Relaxed structures: GaAs

The amount of Ge in GaAs was varied, by putting it in place of one Ga atom in cells of 32 and 16 atoms. In each cell the atoms and the lattice relaxed.

Ge substituting for Ga in GaAs (Pa-3), 6.25% Ge, spin-polarized, relaxed in r2SCAN (VASP):
{"group": "R3", "cell": {"a": 9.9, "c": 23.986}, "sites": [["As", "3a", 0, 0, 0.0776], ["As", "3a", 0, 0, 0.4264], ["As", "3a", 0, 0, 0.57], ["As", "3a", 0, 0, 0.9303], ["As", "9b", 0.0242, 0.7631, 0.69], ["As", "9b", 0.0253, 0.7542, 0.189], ["As", "9b", 0.0945, 0.4062, 0.4766], ["As", "9b", 0.0959, 0.4028, 0.976], ["Ga", "3a", 0, 0, 0.3257], ["Ga", "3a", 0, 0, 0.6706], ["Ga", "3a", 0, 0, 0.8293], ["Ga", "9b", 0.0406, 0.7705, 0.9425], ["Ga", "9b", 0.0485, 0.7781, 0.4409], ["Ga", "9b", 0.105, 0.3957, 0.2238], ["Ga", "9b", 0.1073, 0.3962, 0.7246], ["Ge", "3a", 0, 0, 0.1802]]}

Ge substituting for Ga in GaAs (Pa-3), 6.25% Ge, spin-polarized, relaxed in PBEsol (GPAW):
{"group": "R3", "cell": {"a": 9.887, "c": 24.021}, "sites": [["As", "3a", 0, 0, 0.0745], ["As", "3a", 0, 0, 0.4285], ["As", "3a", 0, 0, 0.5679], ["As", "3a", 0, 0, 0.9327], ["As", "9b", 0.0188, 0.7533, 0.1883], ["As", "9b", 0.0195, 0.7611, 0.6893], ["As", "9b", 0.0922, 0.409, 0.4776], ["As", "9b", 0.0933, 0.4059, 0.9768], ["Ga", "3a", 0, 0, 0.3271], ["Ga", "3a", 0, 0, 0.6693], ["Ga", "3a", 0, 0, 0.8307], ["Ga", "9b", 0.0435, 0.7718, 0.9428], ["Ga", "9b", 0.0505, 0.7785, 0.4413], ["Ga", "9b", 0.1067, 0.3942, 0.2236], ["Ga", "9b", 0.1072, 0.3944, 0.7243], ["Ge", "3a", 0, 0, 0.1773]]}

Ge substituting for Ga in GaAs (Pa-3), 12.5% Ge, relaxed in r2SCAN (VASP):
{"group": "R3", "cell": {"a": 9.96, "c": 11.907}, "sites": [["As", "3a", 0, 0, 0.1514], ["As", "3a", 0, 0, 0.8567], ["As", "9b", 0.024, 0.7614, 0.6198], ["As", "9b", 0.088, 0.3968, 0.0432], ["Ga", "3a", 0, 0, 0.6529], ["Ga", "9b", 0.0458, 0.7752, 0.116], ["Ga", "9b", 0.1114, 0.3978, 0.548], ["Ge", "3a", 0, 0, 0.3578]]}

Ge substituting for Ga in GaAs (Pa-3), 12.5% Ge, relaxed in PBEsol (GPAW):
{"group": "R3", "cell": {"a": 9.945, "c": 11.907}, "sites": [["As", "3a", 0, 0, 0.1477], ["As", "3a", 0, 0, 0.8615], ["As", "9b", 0.0186, 0.759, 0.622], ["As", "9b", 0.0875, 0.4018, 0.0413], ["Ga", "3a", 0, 0, 0.6554], ["Ga", "9b", 0.0484, 0.7764, 0.1154], ["Ga", "9b", 0.1123, 0.3956, 0.5481], ["Ge", "3a", 0, 0, 0.3549]]}
